Relaxed structures: YSc3AlInAs6

One point defect at a time was put into YSc3AlInAs6: As vacancy (site 3 of 6); As vacancy (site 5 of 6). The perfect cell has 24 atoms. Its lattice was held, and the atoms relaxed.

A neutral As vacancy (site 3 of 6) in YSc3AlInAs6 (Pmm2), 24-atom cell, relaxed in PBEsol (VASP):
23
Lattice="-3.8942 5.537 0 -3.8942 -5.537 0 3.8942 0 11.6712" pbc="T T T"
As -3.894 -2.769 0.074
Sc -1.792 -2.769 1.905
Sc -2.103 2.769 1.905
As -5.841 0 2.068
As -1.947 0 2.068
In -3.894 -0.922 3.913
In 0 0.922 3.913
As -3.894 2.769 3.923
As -5.841 0 5.792
As -1.947 0 5.792
Sc -1.789 -2.769 5.942
Sc -2.105 2.769 5.942
Sc -3.894 -0.026 7.702
Sc 0 0.026 7.702
As 0 2.769 7.771
As 0 -2.769 7.976
As -1.947 0 9.581
As 1.947 0 9.581
Al -1.953 -2.769 9.735
Al -1.941 2.769 9.735
As 0 2.769 11.523
Y -3.894 0.017 11.628
Y 0 -0.017 11.628

A neutral As vacancy (site 5 of 6) in YSc3AlInAs6 (Pmm2), 24-atom cell, relaxed in PBEsol (VASP):
23
Lattice="-3.8942 5.537 0 -3.8942 -5.537 0 3.8942 0 11.6712" pbc="T T T"
As -4.075 2.771 0.008
As -5.925 0.005 1.906
As -2.031 0 1.906
Sc -2.088 2.771 1.969
Sc -1.832 -2.766 2.158
As -3.927 -2.766 3.898
In -3.959 -0.002 3.891
In -0.064 0.007 3.891
As -3.839 2.771 4.015
Sc -1.92 -2.766 5.935
As -1.973 0.011 5.888
As 1.921 -0.006 5.888
Sc -1.905 2.771 5.994
Sc -3.929 0.005 7.735
Sc -0.035 0 7.735
As 0.023 -2.766 7.951
As 0.197 2.771 7.965
Al -1.745 2.771 9.523
As 1.879 -0.096 9.586
As -2.015 0.101 9.586
Al -1.87 -2.766 9.965
Y -0.09 -0.062 11.548
Y 3.804 0.067 11.548
